Relaxed structures: Lu2Co3Si5

In Lu2Co3Si5, every Co atom was replaced by Fe, Ni or Ru. Each began in the structure of Lu2Co3Si5, and the atoms and the lattice relaxed within its symmetry.

Lu2Co3Si5 (Ibam), spin-polarized, unstable to distortion according to a learned potential, relaxed in PBE (VASP):
{"group": "Ibam", "cell": {"a": 9.429, "b": 11.239, "c": 5.44}, "sites": [["Co", "4a", 0, 0, 0.25], ["Co", "8j", 0.1057, 0.3601, 0], ["Lu", "8j", 0.2317, 0.3633, 0.5], ["Si", "4b", 0, 0.5, 0.25], ["Si", "8g", 0, 0.2217, 0.25], ["Si", "8j", 0.1627, 0.0983, 0.5]]}

Lu2Ni3Si5 (Ibam), relaxed in PBE (VASP):
{"group": "Ibam", "cell": {"a": 9.576, "b": 10.956, "c": 5.604}, "sites": [["Lu", "8j", 0.2355, 0.3683, 0.5], ["Ni", "4a", 0, 0, 0.25], ["Ni", "8j", 0.1147, 0.3651, 0], ["Si", "4b", 0, 0.5, 0.25], ["Si", "8g", 0, 0.2331, 0.25], ["Si", "8j", 0.1535, 0.107, 0.5]]}

Lu2Ru3Si5 (Ibam), held on the lattice of Lu2Co3Si5, relaxed in PBE (VASP):
{"group": "Ibam", "cell": {"a": 9.427, "b": 11.241, "c": 5.439}, "sites": [["Lu", "8j", 0.232, 0.3647, 0.5], ["Ru", "4a", 0, 0, 0.25], ["Ru", "8j", 0.0965, 0.3543, 0], ["Si", "4b", 0, 0.5, 0.25], ["Si", "8g", 0, 0.2081, 0.25], ["Si", "8j", 0.1698, 0.0979, 0.5]]}
